Monoclinic Ti2TaMoC4 from first principles

Ti2TaMoC4 was modelled from Ti2TaVC4 (P2/m) by replacing V by Mo.

Method
The geometry is from PBEsol (our DFT code, 420 eV cutoff) under symmetry constraints. Values from the machine-learned potential PET-OMat-S follow a separate relaxation.

Computing times, on virtual CPUs of a shared AMD EPYC server
Method | k-points | One run
PBEsol (our DFT code) | 8×12×8 | 59 s on 1 CPU
r2SCAN (our DFT code) | 8×12×8 | 96 s on 1 CPU
HSE06 (our DFT code) | 7×10×7 | 71 s on 4 CPUs
RPA@r2SCAN (VASP) | n/a | not given
PET-OMat-S | n/a | under 1 s on 1 CPU
One run is the wall time to compute the 8-atom cell from scratch, at fixed geometry with those k-points, plus any analysis of its bands, orbitals and charges, which differs between methods. The RPA's time for a cell covers about twenty starts of its program, on the primitive cell and several k-meshes, which count as one run.

The formation energy's elemental references include diamond-cubic C. The resistivity is only the part that phonons cause in a perfect, ordered crystal, by the Boltzmann equation with harmonic phonons and no thermal expansion. In tests, half of 74 compounds measured 1.1 to 2 times r2SCAN's value, or 1.2 to 2.1 times PBEsol's, in part from their defects. A quarter measured more, carbides often several times as much, and a few about a third less than was computed. Spin-orbit coupling is left out, and can matter with Ta: in tests with Ta, W, Re, Ir and Pt, leaving it out put the resistivity 4 to 36% low. The mean over directions is the inverse of the mean conductivity, and is near a polycrystal's value.

Structure
The crystal is monoclinic (P2/m). Its primitive cell in extended XYZ format, in Å:
8
Lattice="5.3091 0 -0.0009 0 3.0602 0 -1.7694 0 5.0226" pbc="T T T"
C 0.004 0 3.792
C 3.536 0 1.229
C 0.894 1.53 1.239
C 2.646 1.53 3.783
Ti 0 0 0
Ti 2.655 1.53 0
Mo 1.77 0 2.511
Ta -0.885 1.53 2.511

Properties
Property | PBEsol | PET-OMat-S
Formation energy (eV/atom) | −0.694 | −0.650
Volume per atom (Å³) | 10.20 | 10.49
Resistivity from phonons at 300 K (mean over directions), in μΩ cm | 32.0 | n/a
Bulk modulus (GPa) | 309 | 290

It has no band gap in PBEsol. It has none in HSE06 either.

Stability
At 0 K, PBEsol finds no imaginary vibration in a supercell of 128 atoms. The RPA's numerical error is about 5 meV per atom in a crystal with a clear gap and 15 in one without, or at times three times that, so it doesn't resolve smaller differences. In RPA@r2SCAN (VASP), at the PBEsol geometry and so with some strain energy, this crystal's formation energy from the elements is −0.683 eV/atom.